Relaxed structures: Ca4PBiBr2

In Ca4PBiBr2, a fraction x of the Br atoms was replaced by Cl. Every composition used one cell of 8 atoms with 2 of these sites, and the atoms and the lattice relaxed.

Ca4PBiBr2 (P2/m), relaxed in HSE06 (our DFT code):
{"group": "P2/m", "cell": {"a": 7.604, "b": 4.416, "c": 7.734, "beta": 110.29}, "sites": [["Bi", "1a", 0, 0, 0], ["Br", "1e", 0.5, 0.5, 0], ["Br", "1g", 0.5, 0, 0.5], ["Ca", "2m", 0.2083, 0, 0.723], ["Ca", "2n", 0.2129, 0.5, 0.2598], ["P", "1f", 0, 0.5, 0.5]]}

Ca4PBiBr2 (P2/m), relaxed in LDA (GPAW):
{"group": "P2/m", "cell": {"a": 7.296, "b": 4.299, "c": 7.513, "beta": 110.18}, "sites": [["Bi", "1a", 0, 0, 0], ["Br", "1e", 0.5, 0.5, 0], ["Br", "1g", 0.5, 0, 0.5], ["Ca", "2m", 0.2152, 0, 0.7238], ["Ca", "2n", 0.2223, 0.5, 0.261], ["P", "1f", 0, 0.5, 0.5]]}

Ca4PBiBr2 (P2/m), relaxed in MS-B86bl (VASP):
{"group": "P2/m", "cell": {"a": 7.735, "b": 4.473, "c": 7.801, "beta": 109.79}, "sites": [["Bi", "1a", 0, 0, 0], ["Br", "1e", 0.5, 0.5, 0], ["Br", "1g", 0.5, 0, 0.5], ["Ca", "2m", 0.2055, 0, 0.7206], ["Ca", "2n", 0.2122, 0.5, 0.2567], ["P", "1f", 0, 0.5, 0.5]]}

Ca4PBiBr2 (P2/m), relaxed in r2SCAN+D3(BJ)-ATM (our DFT code):
{"group": "P2/m", "cell": {"a": 7.492, "b": 4.381, "c": 7.657, "beta": 110.13}, "sites": [["Bi", "1a", 0, 0, 0], ["Br", "1e", 0.5, 0.5, 0], ["Br", "1g", 0.5, 0, 0.5], ["Ca", "2m", 0.2115, 0, 0.7232], ["Ca", "2n", 0.2174, 0.5, 0.2597], ["P", "1f", 0, 0.5, 0.5]]}

Ca4PBiBrCl (P2/m), unstable to distortion according to a learned potential, relaxed in PBEsol (our DFT code):
{"group": "P2/m", "cell": {"a": 7.37, "b": 4.327, "c": 7.616, "beta": 111.05}, "sites": [["Bi", "1a", 0, 0, 0], ["Br", "1g", 0.5, 0, 0.5], ["Ca", "2m", 0.2189, 0, 0.7301], ["Ca", "2n", 0.2199, 0.5, 0.2635], ["Cl", "1e", 0.5, 0.5, 0], ["P", "1f", 0, 0.5, 0.5]]}

Ca4PBiBrCl (P2/m), unstable to distortion according to a learned potential, relaxed in r2SCAN (our DFT code):
{"group": "P2/m", "cell": {"a": 7.484, "b": 4.376, "c": 7.704, "beta": 111.1}, "sites": [["Bi", "1a", 0, 0, 0], ["Br", "1g", 0.5, 0, 0.5], ["Ca", "2m", 0.2168, 0, 0.7302], ["Ca", "2n", 0.2167, 0.5, 0.2627], ["Cl", "1e", 0.5, 0.5, 0], ["P", "1f", 0, 0.5, 0.5]]}

Ca4PBiBrCl (P2/m), unstable to distortion according to a learned potential, relaxed in LDA (GPAW):
{"group": "P2/m", "cell": {"a": 7.192, "b": 4.279, "c": 7.505, "beta": 110.86}, "sites": [["Bi", "1a", 0, 0, 0], ["Br", "1g", 0.5, 0, 0.5], ["Ca", "2m", 0.2223, 0, 0.7302], ["Ca", "2n", 0.2247, 0.5, 0.2624], ["Cl", "1e", 0.5, 0.5, 0], ["P", "1f", 0, 0.5, 0.5]]}

Ca4PBiBrCl (P2/m), unstable to distortion according to a learned potential, relaxed in MS-B86bl (VASP):
{"group": "P2/m", "cell": {"a": 7.759, "b": 4.409, "c": 7.887, "beta": 112.41}, "sites": [["Bi", "1a", 0, 0, 0], ["Br", "1g", 0.5, 0, 0.5], ["Ca", "2m", 0.2138, 0, 0.7358], ["Ca", "2n", 0.2103, 0.5, 0.269], ["Cl", "1e", 0.5, 0.5, 0], ["P", "1f", 0, 0.5, 0.5]]}

Ca4PBiBrCl (P2/m), unstable to distortion according to a learned potential, relaxed in r2SCAN+D3(BJ)-ATM (our DFT code):
{"group": "P2/m", "cell": {"a": 7.398, "b": 4.358, "c": 7.652, "beta": 110.91}, "sites": [["Bi", "1a", 0, 0, 0], ["Br", "1g", 0.5, 0, 0.5], ["Ca", "2m", 0.2183, 0, 0.7297], ["Ca", "2n", 0.2191, 0.5, 0.2618], ["Cl", "1e", 0.5, 0.5, 0], ["P", "1f", 0, 0.5, 0.5]]}

Ca4PBiCl2 (P2/m), unstable to distortion according to a learned potential, relaxed in PBEsol (our DFT code):
{"group": "P2/m", "cell": {"a": 7.19, "b": 4.299, "c": 7.571, "beta": 111.16}, "sites": [["Bi", "1a", 0, 0, 0], ["Ca", "2m", 0.2243, 0, 0.7292], ["Ca", "2n", 0.2289, 0.5, 0.2668], ["Cl", "1e", 0.5, 0.5, 0], ["Cl", "1g", 0.5, 0, 0.5], ["P", "1f", 0, 0.5, 0.5]]}

Ca4PBiCl2 (P2/m), unstable to distortion according to a learned potential, relaxed in r2SCAN (our DFT code):
{"group": "P2/m", "cell": {"a": 7.304, "b": 4.348, "c": 7.66, "beta": 111.26}, "sites": [["Bi", "1a", 0, 0, 0], ["Ca", "2m", 0.2219, 0, 0.7295], ["Ca", "2n", 0.2255, 0.5, 0.2659], ["Cl", "1e", 0.5, 0.5, 0], ["Cl", "1g", 0.5, 0, 0.5], ["P", "1f", 0, 0.5, 0.5]]}

Ca4PBiCl2 (P2/m), unstable to distortion according to a learned potential, relaxed in r2SCAN+D3(BJ)-ATM (our DFT code):
{"group": "P2/m", "cell": {"a": 7.215, "b": 4.331, "c": 7.61, "beta": 111.1}, "sites": [["Bi", "1a", 0, 0, 0], ["Ca", "2m", 0.2238, 0, 0.729], ["Ca", "2n", 0.228, 0.5, 0.2652], ["Cl", "1e", 0.5, 0.5, 0], ["Cl", "1g", 0.5, 0, 0.5], ["P", "1f", 0, 0.5, 0.5]]}

Ca4PBiCl2 (P2/m), unstable to distortion according to a learned potential, relaxed in LDA (SIESTA):
{"group": "P2/m", "cell": {"a": 7.025, "b": 4.262, "c": 7.467, "beta": 110.97}, "sites": [["Bi", "1a", 0, 0, 0], ["Ca", "2m", 0.2278, 0, 0.7289], ["Ca", "2n", 0.2333, 0.5, 0.2656], ["Cl", "1e", 0.5, 0.5, 0], ["Cl", "1g", 0.5, 0, 0.5], ["P", "1f", 0, 0.5, 0.5]]}
